Tetragonal TaWO4 from first principles

This crystal was modelled from TaNbO4 (I41md; itself made from NbO2 by substitution) by replacing Nb by W.

How was it computed?
PBEsol: plane-wave DFT (VASP), gave the structure
PET-OMat-S: machine-learned potential, relaxed for itself

Computing times, on virtual CPUs of a shared server
Method | k-points | One run
PBEsol (VASP) | 7×7×7 | 2.8 min on 2 CPUs
r2SCAN (VASP) | 7×7×7 | 7.8 min on 2 CPUs
PET-OMat-S | n/a | under 1 s on 1 CPU
One run is the wall time to compute the 12-atom cell from scratch, at fixed geometry with those k-points, plus any analysis of its bands, orbitals and charges, which differs between methods.

The density of states is a broadened average over interpolated bands, and can be 20% or more from the value at the Fermi level itself.

Where are the atoms?
{"space_group": "I41md (No. 109)", "abc_angstrom": [6.936, 6.936, 5.688], "angles": [90, 90, 90], "sites": [["O", "8b", 0.2212, 0, 0.5052], ["O", "8b", 0, 0.2939, 0.2499], ["W", "4a", 0, 0, 0.7278], ["Ta", "4a", 0, 0, 0.2621]]}

What does the calculation predict?
Formation energy (eV/atom): PBEsol gives −2.338
Volume per atom (Å³): PBEsol gives 11.40, PET-OMat-S gives 12.59
Bulk modulus (GPa): PET-OMat-S gives 201
Density of states within 0.4 eV of E_F (states/eV per atom): PBEsol gives 0.31

It has no band gap in PBEsol, and the states at the Fermi level are mainly W d and Ta d.

What is known of its stability?
At 0 K, PET-OMat-S finds no imaginary vibration at the zone centre.